Relaxed structures: WTiO4

Biaxial strain was applied to WTiO4 in the (100) plane. Positive strain is tensile. Indices refer to the conventional cell of the ordered crystal (Pmmm). On the tetragonal axes of the simpler crystal in which Ti and W aren't told apart, (100) is of the type {001}. The atoms and the rest of the lattice relaxed, so that the only stress is the imposed one.

WTiO4 (Pmmm), unstable to distortion according to a learned potential, relaxed in PBEsol (VASP):
{"group": "Pmmm", "cell": {"a": 2.836, "b": 6.756, "c": 6.77}, "sites": [["O", "2o", 0.5, 0.2929, 0], ["O", "2p", 0.5, 0.2086, 0.5], ["O", "2q", 0, 0, 0.213], ["O", "2r", 0, 0.5, 0.302], ["Ti", "1e", 0, 0.5, 0], ["Ti", "1h", 0.5, 0.5, 0.5], ["W", "1b", 0.5, 0, 0], ["W", "1c", 0, 0, 0.5]]}

WTiO4 (Pmmm), unstable to distortion according to a learned potential, relaxed in vdW-DF2 (SIESTA):
{"group": "Pmmm", "cell": {"a": 2.96, "b": 6.861, "c": 6.879}, "sites": [["O", "2o", 0.5, 0.2954, 0], ["O", "2p", 0.5, 0.2051, 0.5], ["O", "2q", 0, 0, 0.211], ["O", "2r", 0, 0.5, 0.304], ["Ti", "1e", 0, 0.5, 0], ["Ti", "1h", 0.5, 0.5, 0.5], ["W", "1b", 0.5, 0, 0], ["W", "1c", 0, 0, 0.5]]}

WTiO4 (Pmmm), -1.5% biaxial strain in the (100) plane, relaxed in r2SCAN (VASP):
{"group": "Pmmm", "cell": {"a": 2.903, "b": 6.658, "c": 6.673}, "sites": [["O", "2o", 0.5, 0.2959, 0], ["O", "2p", 0.5, 0.2069, 0.5], ["O", "2q", 0, 0, 0.2108], ["O", "2r", 0, 0.5, 0.3024], ["Ti", "1e", 0, 0.5, 0], ["Ti", "1h", 0.5, 0.5, 0.5], ["W", "1b", 0.5, 0, 0], ["W", "1c", 0, 0, 0.5]]}

WTiO4 (Pmmm), -1.5% biaxial strain in the (100) plane, relaxed in PBEsol (VASP):
{"group": "Pmmm", "cell": {"a": 2.878, "b": 6.655, "c": 6.669}, "sites": [["O", "2o", 0.5, 0.2952, 0], ["O", "2p", 0.5, 0.2075, 0.5], ["O", "2q", 0, 0, 0.2109], ["O", "2r", 0, 0.5, 0.3019], ["Ti", "1e", 0, 0.5, 0], ["Ti", "1h", 0.5, 0.5, 0.5], ["W", "1b", 0.5, 0, 0], ["W", "1c", 0, 0, 0.5]]}

WTiO4 (Pmmm), -1.5% biaxial strain in the (100) plane, relaxed in vdW-DF2 (SIESTA):
{"group": "Pmmm", "cell": {"a": 3.009, "b": 6.758, "c": 6.776}, "sites": [["O", "2o", 0.5, 0.2973, 0], ["O", "2p", 0.5, 0.2034, 0.5], ["O", "2q", 0, 0, 0.2086], ["O", "2r", 0, 0.5, 0.3037], ["Ti", "1e", 0, 0.5, 0], ["Ti", "1h", 0.5, 0.5, 0.5], ["W", "1b", 0.5, 0, 0], ["W", "1c", 0, 0, 0.5]]}

WTiO4 (Pmmm), +1.5% biaxial strain in the (100) plane, relaxed in r2SCAN (VASP):
{"group": "Pmmm", "cell": {"a": 2.822, "b": 6.86, "c": 6.876}, "sites": [["O", "2o", 0.5, 0.2911, 0], ["O", "2p", 0.5, 0.2086, 0.5], ["O", "2q", 0, 0, 0.2149], ["O", "2r", 0, 0.5, 0.3035], ["Ti", "1e", 0, 0.5, 0], ["Ti", "1h", 0.5, 0.5, 0.5], ["W", "1b", 0.5, 0, 0], ["W", "1c", 0, 0, 0.5]]}

WTiO4 (Pmmm), +1.5% biaxial strain in the (100) plane, relaxed in PBEsol (VASP):
{"group": "Pmmm", "cell": {"a": 2.8, "b": 6.857, "c": 6.872}, "sites": [["O", "2o", 0.5, 0.2906, 0], ["O", "2p", 0.5, 0.2089, 0.5], ["O", "2q", 0, 0, 0.2146], ["O", "2r", 0, 0.5, 0.3028], ["Ti", "1e", 0, 0.5, 0], ["Ti", "1h", 0.5, 0.5, 0.5], ["W", "1b", 0.5, 0, 0], ["W", "1c", 0, 0, 0.5]]}

WTiO4 (Pmmm), +1.5% biaxial strain in the (100) plane, relaxed in vdW-DF2 (SIESTA):
{"group": "Pmmm", "cell": {"a": 2.919, "b": 6.963, "c": 6.982}, "sites": [["O", "2o", 0.5, 0.2938, 0], ["O", "2p", 0.5, 0.206, 0.5], ["O", "2q", 0, 0, 0.213], ["O", "2r", 0, 0.5, 0.3049], ["Ti", "1e", 0, 0.5, 0], ["Ti", "1h", 0.5, 0.5, 0.5], ["W", "1b", 0.5, 0, 0], ["W", "1c", 0, 0, 0.5]]}

WTiO4 (Pmmm), +3% biaxial strain in the (100) plane, relaxed in r2SCAN (VASP):
{"group": "Pmmm", "cell": {"a": 2.79, "b": 6.962, "c": 6.978}, "sites": [["O", "2o", 0.5, 0.2889, 0], ["O", "2p", 0.5, 0.2085, 0.5], ["O", "2q", 0, 0, 0.2163], ["O", "2r", 0, 0.5, 0.3048], ["Ti", "1e", 0, 0.5, 0], ["Ti", "1h", 0.5, 0.5, 0.5], ["W", "1b", 0.5, 0, 0], ["W", "1c", 0, 0, 0.5]]}

WTiO4 (Pmmm), +3% biaxial strain in the (100) plane, relaxed in PBEsol (VASP):
{"group": "Pmmm", "cell": {"a": 2.771, "b": 6.959, "c": 6.973}, "sites": [["O", "2o", 0.5, 0.2888, 0], ["O", "2p", 0.5, 0.2084, 0.5], ["O", "2q", 0, 0, 0.2157], ["O", "2r", 0, 0.5, 0.3042], ["Ti", "1e", 0, 0.5, 0], ["Ti", "1h", 0.5, 0.5, 0.5], ["W", "1b", 0.5, 0, 0], ["W", "1c", 0, 0, 0.5]]}

WTiO4 (Pmmm), +3% biaxial strain in the (100) plane, relaxed in vdW-DF2 (SIESTA):
{"group": "Pmmm", "cell": {"a": 2.886, "b": 7.066, "c": 7.086}, "sites": [["O", "2o", 0.5, 0.2926, 0], ["O", "2p", 0.5, 0.2059, 0.5], ["O", "2q", 0, 0, 0.2143], ["O", "2r", 0, 0.5, 0.3063], ["Ti", "1e", 0, 0.5, 0], ["Ti", "1h", 0.5, 0.5, 0.5], ["W", "1b", 0.5, 0, 0], ["W", "1c", 0, 0, 0.5]]}

WTiO4 (Pmmm), +3% biaxial strain in the (100) plane, other dimensions held, relaxed in r2SCAN (VASP):
{"group": "Pmmm", "cell": {"a": 2.859, "b": 6.962, "c": 6.978}, "sites": [["O", "2o", 0.5, 0.291, 0], ["O", "2p", 0.5, 0.2052, 0.5], ["O", "2q", 0, 0, 0.2145], ["O", "2r", 0, 0.5, 0.3069], ["Ti", "1e", 0, 0.5, 0], ["Ti", "1h", 0.5, 0.5, 0.5], ["W", "1b", 0.5, 0, 0], ["W", "1c", 0, 0, 0.5]]}

WTiO4 (Pmmm), +3% biaxial strain in the (100) plane, other dimensions held, relaxed in PBEsol (VASP):
{"group": "Pmmm", "cell": {"a": 2.836, "b": 6.959, "c": 6.973}, "sites": [["O", "2o", 0.5, 0.2906, 0], ["O", "2p", 0.5, 0.2058, 0.5], ["O", "2q", 0, 0, 0.2141], ["O", "2r", 0, 0.5, 0.3064], ["Ti", "1e", 0, 0.5, 0], ["Ti", "1h", 0.5, 0.5, 0.5], ["W", "1b", 0.5, 0, 0], ["W", "1c", 0, 0, 0.5]]}

WTiO4 (Pmmm), +3% biaxial strain in the (100) plane, other dimensions held, relaxed in vdW-DF2 (SIESTA):
{"group": "Pmmm", "cell": {"a": 2.96, "b": 7.066, "c": 7.086}, "sites": [["O", "2o", 0.5, 0.2944, 0], ["O", "2p", 0.5, 0.2025, 0.5], ["O", "2q", 0, 0, 0.2123], ["O", "2r", 0, 0.5, 0.3082], ["Ti", "1e", 0, 0.5, 0], ["Ti", "1h", 0.5, 0.5, 0.5], ["W", "1b", 0.5, 0, 0], ["W", "1c", 0, 0, 0.5]]}
